Relaxed structures: RuPdNi2Ge4

In RuPdNi2Ge4, every Ru atom was replaced by Ti, Co or Pt. Each began in the structure of RuPdNi2Ge4, and the atoms and the lattice relaxed within its symmetry.

RuPdNi2Ge4 (Pm), relaxed in LDA (VASP):
{"group": "Pm", "cell": {"a": 5.64, "b": 3.216, "c": 6.165, "beta": 90.19}, "sites": [["Ge", "1a", 0.1739, 0, 0.4323], ["Ge", "1a", 0.7021, 0, 0.0701], ["Ge", "1b", 0.3153, 0.5, 0.9225], ["Ge", "1b", 0.8051, 0.5, 0.5722], ["Ni", "1a", 0.5027, 0, 0.6906], ["Ni", "1b", 0.0022, 0.5, 0.1939], ["Pd", "1b", 0.4919, 0.5, 0.3074], ["Ru", "1a", 0.0068, 0, 0.811]]}

TiPdNi2Ge4 (Pm), relaxed in LDA (VASP):
{"group": "Pm", "cell": {"a": 5.554, "b": 3.546, "c": 5.907, "beta": 90.39}, "sites": [["Ge", "1a", 0.1634, 0, 0.4065], ["Ge", "1a", 0.6892, 0, 0.0928], ["Ge", "1b", 0.339, 0.5, 0.9063], ["Ge", "1b", 0.8034, 0.5, 0.5887], ["Ni", "1a", 0.5038, 0, 0.6943], ["Ni", "1b", 0.9972, 0.5, 0.1757], ["Pd", "1b", 0.4795, 0.5, 0.3143], ["Ti", "1a", 0.0245, 0, 0.8214]]}

TiPdNi2Ge4 (Pm), relaxed in PBE (SIESTA):
{"group": "Pm", "cell": {"a": 5.687, "b": 3.645, "c": 6.039, "beta": 90.05}, "sites": [["Ge", "1a", 0.1649, 0, 0.4035], ["Ge", "1a", 0.6902, 0, 0.0943], ["Ge", "1b", 0.3373, 0.5, 0.907], ["Ge", "1b", 0.8009, 0.5, 0.5909], ["Ni", "1a", 0.5032, 0, 0.6967], ["Ni", "1b", 0.9984, 0.5, 0.1747], ["Pd", "1b", 0.4808, 0.5, 0.3144], ["Ti", "1a", 0.0242, 0, 0.8184]]}

CoPdNi2Ge4 (Pm), relaxed in LDA (VASP):
{"group": "Pm", "cell": {"a": 5.364, "b": 3.402, "c": 5.89, "beta": 90.45}, "sites": [["Co", "1a", 0.0095, 0, 0.8063], ["Ge", "1a", 0.1713, 0, 0.4262], ["Ge", "1a", 0.7054, 0, 0.0696], ["Ge", "1b", 0.299, 0.5, 0.9044], ["Ge", "1b", 0.8158, 0.5, 0.6018], ["Ni", "1a", 0.5043, 0, 0.6946], ["Ni", "1b", 0.998, 0.5, 0.1866], ["Pd", "1b", 0.4967, 0.5, 0.3104]]}

CoPdNi2Ge4 (Pm), relaxed in PBE (SIESTA):
{"group": "Pm", "cell": {"a": 5.534, "b": 3.461, "c": 6.025, "beta": 90.48}, "sites": [["Co", "1a", 0.0091, 0, 0.8075], ["Ge", "1a", 0.1709, 0, 0.4273], ["Ge", "1a", 0.7049, 0, 0.0695], ["Ge", "1b", 0.2993, 0.5, 0.9033], ["Ge", "1b", 0.8166, 0.5, 0.6004], ["Ni", "1a", 0.5031, 0, 0.6949], ["Ni", "1b", 0.9988, 0.5, 0.1861], ["Pd", "1b", 0.4973, 0.5, 0.311]]}

PtPdNi2Ge4 (Pm), relaxed in PBEsol (GPAW):
{"group": "Pm", "cell": {"a": 5.538, "b": 3.555, "c": 5.958, "beta": 90.03}, "sites": [["Ge", "1a", 0.1769, 0, 0.4092], ["Ge", "1a", 0.6918, 0, 0.0886], ["Ge", "1b", 0.3239, 0.5, 0.911], ["Ge", "1b", 0.8087, 0.5, 0.585], ["Ni", "1a", 0.5023, 0, 0.6898], ["Ni", "1b", 0.9975, 0.5, 0.1906], ["Pd", "1b", 0.4894, 0.5, 0.3133], ["Pt", "1a", 0.0094, 0, 0.8125]]}

PtPdNi2Ge4 (Pm), relaxed in LDA (VASP):
{"group": "Pm", "cell": {"a": 5.509, "b": 3.538, "c": 5.922, "beta": 90.01}, "sites": [["Ge", "1a", 0.1774, 0, 0.4084], ["Ge", "1a", 0.6936, 0, 0.0902], ["Ge", "1b", 0.324, 0.5, 0.9105], ["Ge", "1b", 0.8066, 0.5, 0.5857], ["Ni", "1a", 0.502, 0, 0.6894], ["Ni", "1b", 0.9978, 0.5, 0.1907], ["Pd", "1b", 0.4888, 0.5, 0.3128], ["Pt", "1a", 0.0098, 0, 0.8123]]}

PtPdNi2Ge4 (Pm), relaxed in PBE (SIESTA):
{"group": "Pm", "cell": {"a": 5.64, "b": 3.612, "c": 6.082, "beta": 90.04}, "sites": [["Ge", "1a", 0.1777, 0, 0.4096], ["Ge", "1a", 0.6965, 0, 0.0901], ["Ge", "1b", 0.3219, 0.5, 0.9109], ["Ge", "1b", 0.8057, 0.5, 0.5862], ["Ni", "1a", 0.5008, 0, 0.6903], ["Ni", "1b", 0.9986, 0.5, 0.1901], ["Pd", "1b", 0.4902, 0.5, 0.3117], ["Pt", "1a", 0.0085, 0, 0.811]]}
